Magnetic moments of CaCoHg (Pmc21)

The starting structure is that of CaPdCd (Pnma), with Pd replaced by Co, and Cd replaced by Hg.

Method
VASP relaxed the atoms and the lattice in PBE, with PBE PAW potentials (Ca_pv, Co, Hg), a 520 eV cutoff, Gaussian smearing of 0.1 eV and 7×3×2 k-points along the computed cell's own vectors. The spins are collinear and spin–orbit coupling is left out, so no moment has an orbital part. An atom's moment is the part within a sphere round it, so the atoms' moments needn't add up to the cell's. In a test, such moments on V to Ni lay typically 0.2 to 0.4 μB from measured ordered moments. In a test, a search of spin orders like the one below ended with antiparallel spins for three in four known antiferromagnets, and with parallel ones for seven in eight ferromagnets.

Computing times, on virtual CPUs of a shared Intel Xeon server
Method | k-points | Work | Runs | Total CPU time
PBE (VASP) | 7×3×2 | 1 cell of 24 atoms, relaxed | 9 | 6.9 h
A total includes any relaxation, mostly from another method's geometry, and further runs for band edges, spin states, other properties or references, whose cells and meshes can differ.

The atoms moved far, or the cell changed much in shape, as it relaxed. So its bonds may not be those of the starting structure. The relaxed crystal lies within 0.1 Å of the higher symmetry Pnma. In a test of crystals so near a higher symmetry, about one in twenty had stopped over 1 meV per atom short of its minimum. The PBE formation energy is against the pure elements, each relaxed by the same method, and has no fitted corrections. In a test on known compounds, such values lay typically 0.05 eV per atom from measured enthalpies, and over 0.18 in one case of ten. It doesn't show whether the crystal is stable against other compounds.

Results
Net spin moment of the 24-atom cell: PBE gives 0.00 μB
Formation energy: PBE gives −0.024 eV/atom
Volume: PBE gives 23.68 Å³ per atom

In PBE the state given has antiparallel spins that cancel, and no gap or one of under 0.1 eV. Its spins started with sizes of 2.5 μB on Co. The cell was doubled to hold this order. The crystal was first relaxed from a start with parallel spins, and two other patterns of signs were then tried at that geometry. The lower lay 4 meV per atom of Co below the first state, so it was relaxed in its turn and is the one given. The first had parallel spins, with a net moment of 9.26 μB for this cell. So small a difference leaves the true order open. The relaxation kept the symmetry of the atoms and their starting spins. Any distortions of under 0.02 Å were then averaged out. The crystal started in the space group Pnma and ended in Pmc21. That change may belong to this one state at 0 K, and need not be seen in a sample.

Structure
The crystal is orthorhombic (Pmc21). Its 24-atom cell in POSCAR format:
CaCoHg
1.0
0 -3.9327 0
-8.3601 0 0
0 0 -17.2844
Ca Co Hg
8 8 8
Direct
0.75 0.5223 0.8525
0.75 0.0223 0.8975
0.25 0.4781 0.647
0.25 0.9781 0.603
0.75 0.5223 0.3525
0.75 0.0223 0.3975
0.25 0.4781 0.147
0.25 0.9781 0.103
0.75 0.0607 0.734
0.75 0.5607 0.516
0.25 0.9386 0.7666
0.25 0.4386 0.9834
0.75 0.0607 0.234
0.75 0.5607 0.016
0.25 0.9386 0.2666
0.25 0.4386 0.4834
0.75 0.247 0.5438
0.75 0.747 0.7062
0.25 0.7533 0.9569
0.25 0.2533 0.7931
0.75 0.247 0.0438
0.75 0.747 0.2062
0.25 0.7533 0.4569
0.25 0.2533 0.2931

Spin moments in μB, in the same order of atoms:
PBE: 0.05 −0.05 −0.08 −0.08 −0.05 0.05 0.08 0.08 1.40 1.40 1.40 −1.40 −1.40 −1.40 −1.40 1.40 −0.03 −0.03 0.03 −0.03 0.03 0.03 −0.03 0.03